Relaxed structures: HfRh2Cu

In HfRh2Cu, every Rh atom was replaced by Ru, Pd or Ir. Each began in the structure of HfRh2Cu, and the atoms and the lattice relaxed within its symmetry.

HfRh2Cu (P4/mmm), relaxed in PBEsol (Quantum ESPRESSO):
{"group": "P4/mmm", "cell": {"a": 3.971, "c": 3.632}, "sites": [["Cu", "1c", 0.5, 0.5, 0], ["Hf", "1a", 0, 0, 0], ["Rh", "2e", 0, 0.5, 0.5]]}

HfRh2Cu (P4/mmm), relaxed in LDA (GPAW):
{"group": "P4/mmm", "cell": {"a": 3.941, "c": 3.618}, "sites": [["Cu", "1c", 0.5, 0.5, 0], ["Hf", "1a", 0, 0, 0], ["Rh", "2e", 0, 0.5, 0.5]]}

HfRh2Cu (P4/mmm), relaxed in LAK (VASP):
{"group": "P4/mmm", "cell": {"a": 4.085, "c": 3.658}, "sites": [["Cu", "1c", 0.5, 0.5, 0], ["Hf", "1a", 0, 0, 0], ["Rh", "2e", 0, 0.5, 0.5]]}

HfRh2Cu (P4/mmm), relaxed in mBEEF (VASP):
{"group": "P4/mmm", "cell": {"a": 3.971, "c": 3.625}, "sites": [["Cu", "1c", 0.5, 0.5, 0], ["Hf", "1a", 0, 0, 0], ["Rh", "2e", 0, 0.5, 0.5]]}

HfRu2Cu (P4/mmm), relaxed in PBEsol (Quantum ESPRESSO):
{"group": "P4/mmm", "cell": {"a": 3.892, "c": 3.78}, "sites": [["Cu", "1c", 0.5, 0.5, 0], ["Hf", "1a", 0, 0, 0], ["Ru", "2e", 0, 0.5, 0.5]]}

HfRu2Cu (P4/mmm), relaxed in LDA (GPAW):
{"group": "P4/mmm", "cell": {"a": 3.86, "c": 3.757}, "sites": [["Cu", "1c", 0.5, 0.5, 0], ["Hf", "1a", 0, 0, 0], ["Ru", "2e", 0, 0.5, 0.5]]}

HfRu2Cu (P4/mmm), relaxed in LAK (VASP):
{"group": "P4/mmm", "cell": {"a": 3.987, "c": 3.831}, "sites": [["Cu", "1c", 0.5, 0.5, 0], ["Hf", "1a", 0, 0, 0], ["Ru", "2e", 0, 0.5, 0.5]]}

HfRu2Cu (P4/mmm), relaxed in mBEEF (VASP):
{"group": "P4/mmm", "cell": {"a": 3.908, "c": 3.739}, "sites": [["Cu", "1c", 0.5, 0.5, 0], ["Hf", "1a", 0, 0, 0], ["Ru", "2e", 0, 0.5, 0.5]]}

HfPd2Cu (P4/mmm), relaxed in r2SCAN (VASP):
{"group": "P4/mmm", "cell": {"a": 3.986, "c": 3.87}, "sites": [["Cu", "1c", 0.5, 0.5, 0], ["Hf", "1a", 0, 0, 0], ["Pd", "2e", 0, 0.5, 0.5]]}

HfPd2Cu (P4/mmm), relaxed in PBEsol (Quantum ESPRESSO):
{"group": "P4/mmm", "cell": {"a": 3.958, "c": 3.851}, "sites": [["Cu", "1c", 0.5, 0.5, 0], ["Hf", "1a", 0, 0, 0], ["Pd", "2e", 0, 0.5, 0.5]]}

HfPd2Cu (P4/mmm), relaxed in LDA (GPAW):
{"group": "P4/mmm", "cell": {"a": 3.926, "c": 3.815}, "sites": [["Cu", "1c", 0.5, 0.5, 0], ["Hf", "1a", 0, 0, 0], ["Pd", "2e", 0, 0.5, 0.5]]}

HfPd2Cu (P4/mmm), relaxed in LAK (VASP):
{"group": "P4/mmm", "cell": {"a": 4.055, "c": 3.951}, "sites": [["Cu", "1c", 0.5, 0.5, 0], ["Hf", "1a", 0, 0, 0], ["Pd", "2e", 0, 0.5, 0.5]]}

HfPd2Cu (P4/mmm), relaxed in mBEEF (VASP):
{"group": "P4/mmm", "cell": {"a": 3.97, "c": 3.821}, "sites": [["Cu", "1c", 0.5, 0.5, 0], ["Hf", "1a", 0, 0, 0], ["Pd", "2e", 0, 0.5, 0.5]]}

HfIr2Cu (P4/mmm), relaxed in PBEsol (Quantum ESPRESSO):
{"group": "P4/mmm", "cell": {"a": 3.947, "c": 3.748}, "sites": [["Cu", "1c", 0.5, 0.5, 0], ["Hf", "1a", 0, 0, 0], ["Ir", "2e", 0, 0.5, 0.5]]}

HfIr2Cu (P4/mmm), relaxed in LDA (GPAW):
{"group": "P4/mmm", "cell": {"a": 3.917, "c": 3.727}, "sites": [["Cu", "1c", 0.5, 0.5, 0], ["Hf", "1a", 0, 0, 0], ["Ir", "2e", 0, 0.5, 0.5]]}

HfIr2Cu (P4/mmm), relaxed in LAK (VASP):
{"group": "P4/mmm", "cell": {"a": 4.031, "c": 3.761}, "sites": [["Cu", "1c", 0.5, 0.5, 0], ["Hf", "1a", 0, 0, 0], ["Ir", "2e", 0, 0.5, 0.5]]}

HfIr2Cu (P4/mmm), relaxed in mBEEF (VASP):
{"group": "P4/mmm", "cell": {"a": 3.926, "c": 3.724}, "sites": [["Cu", "1c", 0.5, 0.5, 0], ["Hf", "1a", 0, 0, 0], ["Ir", "2e", 0, 0.5, 0.5]]}
